Computed properties of SrPd4Ag (F-43m)

The starting structure is a calculated one from the Alexandria database (agm001185417).

How was it computed?
The geometry is from r2SCAN (our DFT code, 500 eV cutoff) under symmetry constraints. Values from PBEsol (our DFT code), the machine-learned potential MACE-MPA-0 and the hybrid HSE06 (our DFT code) follow a separate relaxation.

Computing times, on virtual CPUs of a shared AMD EPYC server
Method | k-points | One run
r2SCAN (our DFT code) | 9×9×9 | 46 s on 1 CPU
r2SCAN (VASP) | 9×9×9 | not given
PBEsol (our DFT code) | 9×9×9 | 33 s on 1 CPU
rSCAN (VASP) | 9×9×9 | not given
OFR2 (VASP) | 9×9×9 | not given
HSE06 (our DFT code) | 9×9×9 | 53 s on 12 CPUs
HSE12s (our DFT code) | 9×9×9 | 55 s on 12 CPUs
MACE-MPA-0 | n/a | under 1 s on 1 CPU
One run is the wall time to compute the 6-atom cell from scratch, at fixed geometry with those k-points, plus any analysis of its bands, orbitals and charges, which differs between methods.

HSE06 tends to make a metal's bands too wide and its moments too large, so a GGA is often nearer to measurement. The density of states is a broadened average over interpolated bands, and can be 20% or more from the value at the Fermi level itself. The k-mesh alone can make changes of about 3% in the density of states, so its trend here is hardly resolved.

Where are the atoms?
The crystal is cubic (F-43m). Its primitive cell in JSON:
{"lattice_angstrom": [[0.0, 3.8098, 3.8098], [3.8098, 0.0, 3.8098], [3.8098, 3.8098, 0.0]], "species": ["Sr", "Pd", "Pd", "Pd", "Pd", "Ag"], "fractional": [[0.0, 0.0, 0.0], [0.3755, 0.8735, 0.3755], [0.3755, 0.3755, 0.8735], [0.3755, 0.3755, 0.3755], [0.8735, 0.3755, 0.3755], [0.75, 0.75, 0.75]]}

What is known of its stability?
At 0 K, PBEsol finds no imaginary vibration at the zone centre.

What does the calculation predict?
Property | Method and value
Formation energy (eV/atom) | r2SCAN gives −0.350, PBEsol gives −0.298, MACE-MPA-0 gives −0.333, HSE06 gives −0.416
Bulk modulus (GPa) | PBEsol gives 120, MACE-MPA-0 gives 82, HSE06 gives 100
Density of states within 0.4 eV of E_F (states/eV per atom) | r2SCAN gives 0.59, PBEsol gives 0.62, HSE06 gives 0.48
Shear modulus (GPa) | PBEsol gives 41, MACE-MPA-0 gives 30, HSE06 gives 30